Relaxed structures: TaMoS3Se

In TaMoS3Se, every Mo atom was replaced by Sn, W, Re or Pt. Each began in the structure of TaMoS3Se, and the atoms and the lattice relaxed within its symmetry.

TaMoS3Se (P3m1), relaxed in rVV10 (our DFT code):
{"group": "P3m1", "cell": {"a": 3.324, "c": 12.549}, "sites": [["Mo", "1a", 0, 0, 0.2534], ["S", "1a", 0, 0, 0.6166], ["S", "1c", "2/3", "1/3", 0.1304], ["S", "1c", "2/3", "1/3", 0.3763], ["Se", "1a", 0, 0, 0.8823], ["Ta", "1c", "2/3", "1/3", 0.741]]}

TaMoS3Se (P3m1), relaxed in LDA (VASP):
{"group": "P3m1", "cell": {"a": 3.231, "c": 12.163}, "sites": [["Mo", "1a", 0, 0, 0.2532], ["S", "1a", 0, 0, 0.6141], ["S", "1c", "2/3", "1/3", 0.1283], ["S", "1c", "2/3", "1/3", 0.378], ["Se", "1a", 0, 0, 0.885], ["Ta", "1c", "2/3", "1/3", 0.7414]]}

TaMoS3Se (P3m1), relaxed in SCAN+rVV10 (VASP):
{"group": "P3m1", "cell": {"a": 3.272, "c": 12.569}, "sites": [["Mo", "1a", 0, 0, 0.2537], ["S", "1a", 0, 0, 0.6188], ["S", "1c", "2/3", "1/3", 0.1325], ["S", "1c", "2/3", "1/3", 0.3748], ["Se", "1a", 0, 0, 0.8792], ["Ta", "1c", "2/3", "1/3", 0.741]]}

TaMoS3Se (P3m1), relaxed in HSE06+D3(BJ) (our DFT code):
{"group": "P3m1", "cell": {"a": 3.223, "c": 12.013}, "sites": [["Mo", "1a", 0, 0, 0.2528], ["S", "1a", 0, 0, 0.613], ["S", "1c", "2/3", "1/3", 0.1267], ["S", "1c", "2/3", "1/3", 0.3788], ["Se", "1a", 0, 0, 0.8867], ["Ta", "1c", "2/3", "1/3", 0.742]]}

TaSnS3Se (P3m1), unstable to distortion according to a learned potential, relaxed in r2SCAN+D3(BJ) (our DFT code):
{"group": "P3m1", "cell": {"a": 3.476, "c": 12.412}, "sites": [["S", "1a", 0, 0, 0.6222], ["S", "1c", "2/3", "1/3", 0.1238], ["S", "1c", "2/3", "1/3", 0.3836], ["Se", "1a", 0, 0, 0.8761], ["Sn", "1a", 0, 0, 0.2538], ["Ta", "1c", "2/3", "1/3", 0.7405]]}

TaSnS3Se (P3m1), unstable to distortion according to a learned potential, relaxed in rVV10 (our DFT code):
{"group": "P3m1", "cell": {"a": 3.538, "c": 12.359}, "sites": [["S", "1a", 0, 0, 0.6203], ["S", "1c", "2/3", "1/3", 0.1202], ["S", "1c", "2/3", "1/3", 0.3869], ["Se", "1a", 0, 0, 0.8789], ["Sn", "1a", 0, 0, 0.2537], ["Ta", "1c", "2/3", "1/3", 0.7399]]}

TaSnS3Se (P3m1), unstable to distortion according to a learned potential, relaxed in LDA (VASP):
{"group": "P3m1", "cell": {"a": 3.445, "c": 11.8}, "sites": [["S", "1a", 0, 0, 0.617], ["S", "1c", "2/3", "1/3", 0.1154], ["S", "1c", "2/3", "1/3", 0.3909], ["Se", "1a", 0, 0, 0.8829], ["Sn", "1a", 0, 0, 0.2533], ["Ta", "1c", "2/3", "1/3", 0.7406]]}

TaSnS3Se (P3m1), unstable to distortion according to a learned potential, relaxed in SCAN+rVV10 (VASP):
{"group": "P3m1", "cell": {"a": 3.475, "c": 12.474}, "sites": [["S", "1a", 0, 0, 0.6244], ["S", "1c", "2/3", "1/3", 0.1234], ["S", "1c", "2/3", "1/3", 0.3819], ["Se", "1a", 0, 0, 0.876], ["Sn", "1a", 0, 0, 0.2528], ["Ta", "1c", "2/3", "1/3", 0.7414]]}

TaSnS3Se (P3m1), unstable to distortion according to a learned potential, relaxed in HSE06+D3(BJ) (our DFT code):
{"group": "P3m1", "cell": {"a": 3.431, "c": 11.97}, "sites": [["S", "1a", 0, 0, 0.6181], ["S", "1c", "2/3", "1/3", 0.1194], ["S", "1c", "2/3", "1/3", 0.3868], ["Se", "1a", 0, 0, 0.8814], ["Sn", "1a", 0, 0, 0.2532], ["Ta", "1c", "2/3", "1/3", 0.7411]]}

TaWS3Se (P3m1), relaxed in r2SCAN+D3(BJ) (our DFT code):
{"group": "P3m1", "cell": {"a": 3.273, "c": 12.495}, "sites": [["S", "1a", 0, 0, 0.6179], ["S", "1c", "2/3", "1/3", 0.1314], ["S", "1c", "2/3", "1/3", 0.3755], ["Se", "1a", 0, 0, 0.8804], ["Ta", "1c", "2/3", "1/3", 0.7413], ["W", "1a", 0, 0, 0.2534]]}

TaWS3Se (P3m1), relaxed in rVV10 (our DFT code):
{"group": "P3m1", "cell": {"a": 3.32, "c": 12.588}, "sites": [["S", "1a", 0, 0, 0.6168], ["S", "1c", "2/3", "1/3", 0.1304], ["S", "1c", "2/3", "1/3", 0.3764], ["Se", "1a", 0, 0, 0.882], ["Ta", "1c", "2/3", "1/3", 0.741], ["W", "1a", 0, 0, 0.2534]]}

TaWS3Se (P3m1), relaxed in LDA (VASP):
{"group": "P3m1", "cell": {"a": 3.231, "c": 12.214}, "sites": [["S", "1a", 0, 0, 0.6146], ["S", "1c", "2/3", "1/3", 0.1282], ["S", "1c", "2/3", "1/3", 0.3784], ["Se", "1a", 0, 0, 0.8843], ["Ta", "1c", "2/3", "1/3", 0.7413], ["W", "1a", 0, 0, 0.2533]]}

TaWS3Se (P3m1), relaxed in SCAN+rVV10 (VASP):
{"group": "P3m1", "cell": {"a": 3.266, "c": 12.586}, "sites": [["S", "1a", 0, 0, 0.6189], ["S", "1c", "2/3", "1/3", 0.1325], ["S", "1c", "2/3", "1/3", 0.3747], ["Se", "1a", 0, 0, 0.8792], ["Ta", "1c", "2/3", "1/3", 0.7411], ["W", "1a", 0, 0, 0.2536]]}

TaWS3Se (P3m1), relaxed in HSE06+D3(BJ) (our DFT code):
{"group": "P3m1", "cell": {"a": 3.224, "c": 12.033}, "sites": [["S", "1a", 0, 0, 0.6133], ["S", "1c", "2/3", "1/3", 0.1261], ["S", "1c", "2/3", "1/3", 0.3796], ["Se", "1a", 0, 0, 0.8863], ["Ta", "1c", "2/3", "1/3", 0.7419], ["W", "1a", 0, 0, 0.2528]]}

TaReS3Se (P3m1), unstable to distortion according to a learned potential, relaxed in r2SCAN+D3(BJ) (our DFT code):
{"group": "P3m1", "cell": {"a": 3.318, "c": 12.125}, "sites": [["Re", "1a", 0, 0, 0.2532], ["S", "1a", 0, 0, 0.6156], ["S", "1c", "2/3", "1/3", 0.1347], ["S", "1c", "2/3", "1/3", 0.3717], ["Se", "1a", 0, 0, 0.8832], ["Ta", "1c", "2/3", "1/3", 0.7415]]}

TaReS3Se (P3m1), unstable to distortion according to a learned potential, relaxed in rVV10 (our DFT code):
{"group": "P3m1", "cell": {"a": 3.368, "c": 12.205}, "sites": [["Re", "1a", 0, 0, 0.2533], ["S", "1a", 0, 0, 0.6143], ["S", "1c", "2/3", "1/3", 0.1334], ["S", "1c", "2/3", "1/3", 0.3731], ["Se", "1a", 0, 0, 0.8847], ["Ta", "1c", "2/3", "1/3", 0.7411]]}

TaReS3Se (P3m1), unstable to distortion according to a learned potential, relaxed in LDA (VASP):
{"group": "P3m1", "cell": {"a": 3.277, "c": 11.785}, "sites": [["Re", "1a", 0, 0, 0.253], ["S", "1a", 0, 0, 0.6116], ["S", "1c", "2/3", "1/3", 0.1299], ["S", "1c", "2/3", "1/3", 0.376], ["Se", "1a", 0, 0, 0.8879], ["Ta", "1c", "2/3", "1/3", 0.7417]]}

TaReS3Se (P3m1), unstable to distortion according to a learned potential, relaxed in SCAN+rVV10 (VASP):
{"group": "P3m1", "cell": {"a": 3.315, "c": 12.214}, "sites": [["Re", "1a", 0, 0, 0.2522], ["S", "1a", 0, 0, 0.618], ["S", "1c", "2/3", "1/3", 0.1351], ["S", "1c", "2/3", "1/3", 0.3693], ["Se", "1a", 0, 0, 0.8829], ["Ta", "1c", "2/3", "1/3", 0.7425]]}

TaReS3Se (P3m1), unstable to distortion according to a learned potential, relaxed in HSE06+D3(BJ) (our DFT code):
{"group": "P3m1", "cell": {"a": 3.269, "c": 11.671}, "sites": [["Re", "1a", 0, 0, 0.2528], ["S", "1a", 0, 0, 0.6105], ["S", "1c", "2/3", "1/3", 0.1298], ["S", "1c", "2/3", "1/3", 0.3759], ["Se", "1a", 0, 0, 0.889], ["Ta", "1c", "2/3", "1/3", 0.742]]}

TaPtS3Se (P3m1), relaxed in r2SCAN+D3(BJ) (our DFT code):
{"group": "P3m1", "cell": {"a": 3.408, "c": 11.773}, "sites": [["Pt", "1a", 0, 0, 0.2459], ["S", "1a", 0, 0, 0.6177], ["S", "1c", "2/3", "1/3", 0.1324], ["S", "1c", "2/3", "1/3", 0.372], ["Se", "1a", 0, 0, 0.888], ["Ta", "1c", "2/3", "1/3", 0.7441]]}

TaPtS3Se (P3m1), relaxed in rVV10 (our DFT code):
{"group": "P3m1", "cell": {"a": 3.463, "c": 11.876}, "sites": [["Pt", "1a", 0, 0, 0.2477], ["S", "1a", 0, 0, 0.6162], ["S", "1c", "2/3", "1/3", 0.1305], ["S", "1c", "2/3", "1/3", 0.3743], ["Se", "1a", 0, 0, 0.8884], ["Ta", "1c", "2/3", "1/3", 0.7429]]}

TaPtS3Se (P3m1), relaxed in LDA (VASP):
{"group": "P3m1", "cell": {"a": 3.372, "c": 11.316}, "sites": [["Pt", "1a", 0, 0, 0.2466], ["S", "1a", 0, 0, 0.6127], ["S", "1c", "2/3", "1/3", 0.1271], ["S", "1c", "2/3", "1/3", 0.376], ["Se", "1a", 0, 0, 0.8937], ["Ta", "1c", "2/3", "1/3", 0.744]]}

TaPtS3Se (P3m1), relaxed in SCAN+rVV10 (VASP):
{"group": "P3m1", "cell": {"a": 3.403, "c": 11.827}, "sites": [["Pt", "1a", 0, 0, 0.2441], ["S", "1a", 0, 0, 0.6192], ["S", "1c", "2/3", "1/3", 0.1347], ["S", "1c", "2/3", "1/3", 0.3701], ["Se", "1a", 0, 0, 0.8875], ["Ta", "1c", "2/3", "1/3", 0.7444]]}

TaPtS3Se (P3m1), relaxed in HSE06+D3(BJ) (our DFT code):
{"group": "P3m1", "cell": {"a": 3.367, "c": 11.325}, "sites": [["Pt", "1a", 0, 0, 0.2478], ["S", "1a", 0, 0, 0.6117], ["S", "1c", "2/3", "1/3", 0.129], ["S", "1c", "2/3", "1/3", 0.3752], ["Se", "1a", 0, 0, 0.8927], ["Ta", "1c", "2/3", "1/3", 0.7436]]}
